Relaxed structures: LiFeSiO4

In LiFeSiO4, one Li atom in 4 was replaced by Na, Ni or Zn. All runs used one cell of 28 atoms, in which the atoms and the lattice relaxed.

Na substituting for Li in LiFeSiO4 (Pc), 1 in 4, spin-polarized, relaxed in r2SCAN:
28
Lattice="5.0528 5.8015 -0.0288 -4.9863 5.7412 -0.0308 -4.9462 -0.0613 6.0017" pbc="T T T"
Na -0.017 6.609 -0.02
O -0.398 4.519 0.131
O -0.187 10.541 0.1
O -0.582 2.233 1.415
O -0.663 8.218 1.365
Fe -2.441 1.959 1.511
Si 0.029 3.75 1.497
Fe -2.467 7.772 1.488
Si 0.097 9.661 1.453
O -3.343 3.604 1.602
O 1.656 3.684 1.609
O -0.515 4.512 2.843
O -5.496 4.573 2.859
Li -2.421 10.601 2.948
Li -2.474 4.807 2.984
O -2.773 1.032 3.145
O -2.719 6.777 3.099
O -3.133 3.426 4.341
O -3.032 9.133 4.322
Si -2.334 7.647 4.434
Si -2.431 1.953 4.46
Fe -4.978 3.686 4.46
O -0.71 7.801 4.512
O -5.81 7.939 4.499
Fe -4.873 9.538 4.463
O -2.798 6.929 5.827
O -7.915 6.964 5.814
Li -4.915 0.877 5.986

Na substituting for Li in LiFeSiO4 (Pc), 1 in 4, spin-polarized, relaxed in PBEsol:
28
Lattice="5.0786 5.8386 -0.0324 -4.9988 5.7668 -0.0302 -4.9675 -0.0689 5.9851" pbc="T T T"
Na 0.005 6.638 -0.016
O -0.397 4.542 0.123
O -0.172 10.598 0.089
O -0.588 2.238 1.41
O -0.668 8.26 1.356
Si 0.104 9.706 1.445
Fe -2.443 1.978 1.505
Si 0.03 3.761 1.493
Fe -2.467 7.822 1.478
O -3.352 3.609 1.601
O 1.666 3.701 1.606
O -0.518 4.532 2.842
O -5.518 4.589 2.859
Li -2.422 10.655 2.944
Li -2.478 4.832 2.978
O -2.776 1.034 3.126
O -2.717 6.812 3.076
O -3.15 3.446 4.325
O -3.045 9.182 4.308
Si -2.442 1.967 4.444
Fe -4.992 3.689 4.445
Si -2.334 7.694 4.414
Fe -4.883 9.57 4.449
O -0.7 7.849 4.495
O -5.824 7.98 4.492
O -7.946 6.996 5.801
O -2.794 6.964 5.812
Li -4.933 0.872 5.971

Ni substituting for Li in LiFeSiO4 (Pc), 1 in 4, spin-polarized, relaxed in r2SCAN:
28
Lattice="4.8961 5.4096 -0.1673 -5.0323 5.53 -0.1482 -4.9064 -0.1121 6.1231" pbc="T T T"
O -0.403 9.998 -0.034
O -0.385 4.453 0.247
O -0.721 7.583 1.071
Fe -2.564 7.244 1.29
Si -0.06 9.086 1.281
Fe -2.55 1.773 1.441
O -0.702 2.085 1.381
Si -0.002 3.554 1.546
O 1.616 3.372 1.594
O -3.338 3.466 1.563
O -5.537 4.303 2.823
Li -2.54 9.981 2.812
O -0.531 4.252 2.921
Li -2.458 4.512 2.971
O -2.817 6.39 2.961
O -2.84 0.925 3.118
O -3.166 8.719 4.232
Si -2.481 7.234 4.326
O -3.045 3.289 4.393
O -5.859 7.387 4.431
Fe -4.988 9.067 4.416
Si -2.477 1.769 4.47
Fe -4.889 3.715 4.536
O -0.894 7.39 4.541
O -3.131 6.463 5.649
Ni -5.103 6.077 5.676
O -8.018 6.536 5.68
Li -4.952 0.841 6.045

Ni substituting for Li in LiFeSiO4 (Pc), 1 in 4, spin-polarized, relaxed in PBEsol:
28
Lattice="4.902 5.4225 -0.1481 -5.0576 5.5613 -0.1127 -4.9312 -0.0741 6.1027" pbc="T T T"
O -0.436 10.035 0.005
O -0.373 4.503 0.211
O -0.752 7.616 1.139
Fe -2.595 7.301 1.325
Si -0.081 9.123 1.323
O -0.721 2.124 1.357
Fe -2.564 1.81 1.452
Si -0.005 3.591 1.535
O 1.618 3.407 1.583
O -3.357 3.493 1.575
Li -2.566 10.039 2.847
O -5.55 4.348 2.861
O -0.548 4.29 2.912
Li -2.476 4.552 2.976
O -2.855 6.426 2.983
O -2.842 0.937 3.113
Si -2.523 7.292 4.336
O -3.197 8.785 4.253
O -3.088 3.309 4.386
Fe -5.024 9.127 4.446
Si -2.495 1.783 4.473
Fe -4.917 3.702 4.539
O -5.896 7.447 4.485
O -0.915 7.441 4.547
Ni -5.098 6.201 5.742
O -3.158 6.515 5.671
O -8.087 6.592 5.717
Li -4.98 0.864 6.049

Zn substituting for Li in LiFeSiO4 (Pc), 1 in 4, spin-polarized, relaxed in r2SCAN:
28
Lattice="5.0008 5.5108 0.0372 -5.0066 5.5161 0.0231 -4.9236 0.0351 6.0826" pbc="T T T"
Li 0.015 0.906 0.011
O -0.324 4.543 0.171
O -0.32 10.051 0.223
O -0.583 2.187 1.381
O -0.626 7.675 1.439
Si 0.053 3.681 1.541
Fe -2.435 1.861 1.572
O -3.339 3.51 1.645
O 1.669 3.572 1.644
Fe -2.547 7.37 1.6
Si 0.047 9.188 1.556
O -5.532 4.348 2.889
O -0.542 4.396 2.876
Li -2.476 4.616 3.047
Li -2.457 10.125 3.085
O -2.756 0.99 3.237
O -2.804 6.5 3.278
O -3.071 3.362 4.438
Fe -4.934 3.649 4.55
O -3.081 8.88 4.471
Si -2.427 1.867 4.575
Si -2.425 7.392 4.591
Fe -4.939 9.295 4.6
O -5.795 7.542 4.714
O -0.809 7.503 4.742
O -7.967 6.695 5.978
O -2.992 6.696 5.986
Zn -4.944 6.467 6.117

Zn substituting for Li in LiFeSiO4 (Pc), 1 in 4, spin-polarized, relaxed in PBEsol:
28
Lattice="5.014 5.5419 0.0341 -5.0155 5.5435 0.0232 -4.9363 0.0318 6.0599" pbc="T T T"
Li 0.012 0.907 0.011
Zn -0.009 6.461 0.038
O -0.321 4.575 0.166
O -0.321 10.098 0.208
O -0.593 2.2 1.374
O -0.627 7.707 1.433
Si 0.055 3.696 1.535
Si 0.049 9.228 1.546
Fe -2.44 1.883 1.563
O -3.341 3.526 1.636
O 1.68 3.583 1.638
Fe -2.541 7.421 1.586
O -5.546 4.366 2.886
O -0.539 4.417 2.881
Li -2.48 4.645 3.034
Li -2.46 10.185 3.074
O -2.761 0.994 3.214
O -2.803 6.537 3.247
O -3.08 3.382 4.422
Fe -4.939 3.659 4.536
O -3.103 8.927 4.452
Si -2.435 1.879 4.556
Si -2.431 7.436 4.567
Fe -4.95 9.314 4.583
O -5.801 7.574 4.697
O -0.808 7.554 4.723
O -7.989 6.725 5.963
O -2.997 6.725 5.964
